Cubic K2RbAgF6 from first principles

This crystal was derived from Cs2RbAgF6 (Fm-3m) by replacing Cs by K.

How was it computed?
We optimised the atoms and lattice with plane-wave r2SCAN in our DFT code, keeping the symmetry. For comparison we relaxed it with the hybrid HSE06 (our DFT code) and the machine-learned potential PET-MAD-S 1.6.

Computing times, on virtual CPUs of a shared AMD EPYC server
Method | k-points | One run
r2SCAN (our DFT code) | 7×7×7 | 30 s on 1 CPU
r2SCAN (VASP) | 7×7×7 | not given
MS1 (VASP) | 7×7×7 | not given
r2SCAN+D4+SOC (our DFT code) | 7×7×7 | 57 s on 1 CPU
HSE06 (our DFT code) | 7×7×7 | 72 s on 8 CPUs
PET-MAD-S 1.6 | n/a | under 1 s on 1 CPU
One run is the wall time to compute the 10-atom cell from scratch, at fixed geometry with those k-points, plus any analysis of its bands, orbitals and charges, which differs between methods.

A machine-learned potential finds that this structure, once disturbed, distorts and gains at least 78 meV per atom. HSE06 tends to make a metal's bands too wide and its moments too large, so a GGA is often nearer to measurement. The density of states is a broadened average over interpolated bands, and can be 20% or more from the value at the Fermi level itself. A review of the runs doubts the density of states, as the average over energy may be far from the value at the Fermi level itself, and can even change the other way.

Where are the atoms?
The crystal is cubic (Fm-3m). Its primitive cell in POSCAR format:
K2RbAgF6
1.0
0 4.6152 4.6152
4.6152 0 4.6152
4.6152 4.6152 0
F Rb Ag K
6 1 1 2
Direct
0.7242 0.2758 0.2758
0.2758 0.7242 0.7242
0.2758 0.7242 0.2758
0.7242 0.2758 0.7242
0.2758 0.2758 0.7242
0.7242 0.7242 0.2758
0 0 0
0.5 0.5 0.5
0.25 0.25 0.25
0.75 0.75 0.75

What does the calculation predict?
Formation energy (eV/atom): r2SCAN gives −2.175, HSE06 gives −1.935, PET-MAD-S 1.6 gives −2.208
Volume per atom (Å³): r2SCAN gives 19.66, HSE06 gives 20.02, PET-MAD-S 1.6 gives 19.76
Density of states at E_F (states/eV per atom): r2SCAN gives 0.96, HSE06 gives 0.95
Highest phonon at Γ (cm⁻¹): r2SCAN gives 476, HSE06 gives 467, PET-MAD-S 1.6 gives 473

It has no band gap in r2SCAN, and the states at the Fermi level are mainly F p and Ag d. It has none in HSE06 either. LDA in the program GPAW disagrees on the volume per atom, giving 18.02 Å³.

What is known of its stability?
At 0 K, r2SCAN finds it unstable, with imaginary vibration at the zone centre (down to 104i cm⁻¹).